Relaxed structures: ThAg2

Films of ThAg2 were cut with (11-20) or (10-11) faces. Each has the bulk's composition, and bare surfaces. The in-plane lattice was held at the bulk's, and all atoms relaxed.

The (11-20) surface of ThAg2 (P6/mmm), 9.6 Å film, relaxed in r2SCAN:
12
Lattice="3.3389 0 0 0 8.4378 0 0 0 20.2193" pbc="T T F"
Ag 1.669 1.417 6.416
Ag 1.669 7.021 6.416
Th 0 4.219 6.624
Th 0 0 8.845
Ag 1.669 2.82 8.921
Ag 1.669 5.618 8.921
Ag 1.669 1.399 11.299
Ag 1.669 7.039 11.299
Th 0 4.219 11.375
Th 0 0 13.596
Ag 1.669 2.802 13.803
Ag 1.669 5.635 13.803

The (11-20) surface of ThAg2 (P6/mmm), 9.6 Å film, relaxed in PBEsol:
12
Lattice="3.2879 0 0 0 8.3362 0 0 0 20.2193" pbc="T T F"
Ag 1.644 1.401 6.458
Ag 1.644 6.935 6.458
Th 0 4.168 6.681
Th 0 0 8.859
Ag 1.644 2.783 8.934
Ag 1.644 5.553 8.934
Ag 1.644 1.385 11.285
Ag 1.644 6.951 11.285
Th 0 4.168 11.36
Th 0 0 13.538
Ag 1.644 2.767 13.761
Ag 1.644 5.569 13.761

The (10-11) surface of ThAg2 (P6/mmm), 10.3 Å film, relaxed in r2SCAN:
12
Lattice="5.906 0.0028 0 -2.0113 4.437 0 0 0 21.6048" pbc="T T F"
Ag 4.862 2.204 6.601
Th 1.81 0.82 6.998
Ag 2.778 3.934 7.247
Ag 0.785 3.03 9.009
Th 3.768 1.708 9.516
Ag 0.813 0.368 9.937
Ag 2.68 3.889 11.668
Th -0.275 2.55 12.089
Ag 2.708 1.227 12.596
Ag 0.714 0.324 14.358
Th 1.683 3.437 14.607
Ag 4.536 2.056 15.003

The (10-11) surface of ThAg2 (P6/mmm), 10.3 Å film, relaxed in PBEsol:
12
Lattice="5.8288 0 0 -1.987 4.3836 0 0 0 21.6048" pbc="T T F"
Ag 4.816 2.183 6.658
Th 1.79 0.811 7.042
Ag 2.751 3.889 7.307
Ag 0.779 2.995 9.044
Th 3.717 1.685 9.523
Ag 0.805 0.365 9.953
Ag 2.64 3.839 11.652
Th -0.272 2.519 12.082
Ag 2.666 1.208 12.561
Ag 0.693 0.314 14.298
Th 1.655 3.392 14.562
Ag 4.457 2.02 14.947

The (10-11) surface of ThAg2 (P6/mmm), 10.3 Å film, relaxed in r2SCAN+D3(BJ):
12
Lattice="5.8659 -0.0022 0 -2.0014 4.4152 0 0 0 21.6048" pbc="T T F"
Ag 4.849 2.198 6.61
Th 1.814 0.822 6.997
Ag 2.772 3.918 7.268
Ag 0.789 3.019 9.027
Th 3.745 1.698 9.518
Ag 0.812 0.368 9.942
Ag 2.654 3.864 11.663
Th -0.28 2.534 12.086
Ag 2.676 1.213 12.578
Ag 0.693 0.314 14.337
Th 1.651 3.409 14.607
Ag 4.482 2.032 14.995
